Magnetic moments of SrCrIn4 (Cmcm)

The starting structure is that of SrNiIn4 (Cmcm), with Ni replaced by Cr.

Method
VASP relaxed the atoms and the lattice in PBE, with PBE PAW potentials (Cr_pv, Sr_sv, In_d), a 520 eV cutoff, Gaussian smearing of 0.1 eV and 6×4×6 k-points along the computed cell's own vectors. The spins are collinear and spin–orbit coupling is left out, so no moment has an orbital part. An atom's moment is the part within a sphere round it, so the atoms' moments needn't add up to the cell's. In a test, such moments on V to Ni lay typically 0.2 to 0.4 μB from measured ordered moments. In a test, a search of spin orders like the one below ended with antiparallel spins for three in four known antiferromagnets, and with parallel ones for seven in eight ferromagnets.

Computing times, on virtual CPUs of a shared server
Method | k-points | Work | Runs | Total CPU time
PBE (VASP) | 6×4×6 | 1 cell of 12 atoms, relaxed | 6 | 13 h
A total includes any relaxation, mostly from another method's geometry, and further runs for band edges, spin states, other properties or references, whose cells and meshes can differ.

The PBE formation energy is against the pure elements, each relaxed by the same method, and has no fitted corrections. In a test on known compounds, such values lay typically 0.05 eV per atom from measured enthalpies, and over 0.18 in one case of ten. It doesn't show whether the crystal is stable against other compounds.

Structure
The crystal is orthorhombic (Cmcm). Its 12-atom cell in POSCAR format:
SrCrIn4
1.0
4.7351 0 0
0 0 7.526
2.3676 -8.8919 0
Cr Sr In
2 2 8
Direct
0.2255 0.75 0.549
0.7745 0.25 0.451
0.8765 0.75 0.2469
0.1235 0.25 0.7531
0.3173 0.0521 0.3654
0.6827 0.9479 0.6346
0.6827 0.5521 0.6346
0.3173 0.4479 0.3654
0.9309 0.25 0.1382
0.0691 0.75 0.8618
0.5 0 0
0.5 0.5 0

Spin moments in μB, in the same order of atoms:
PBE: 3.52 3.52 0.00 0.00 −0.04 −0.04 −0.04 −0.04 −0.01 −0.01 0.02 0.02

Results
Net spin moment of the 12-atom cell: PBE gives 7.67 μB
Formation energy: PBE gives −0.093 eV/atom
Volume: PBE gives 26.41 Å³ per atom

In PBE the state given has parallel spins, and no gap or one of under 0.1 eV. Its spins started with sizes of 3 μB on Cr. The crystal was first relaxed from a start with parallel spins, and two other patterns of signs were then tried at that geometry. The first state is the one given. The nearest other had antiparallel spins that cancel, and lay 50 meV per atom of Cr above it. An order that wasn't tried may lie lower. The relaxation kept the symmetry of the atoms and their starting spins. Any distortions of under 0.02 Å were then averaged out.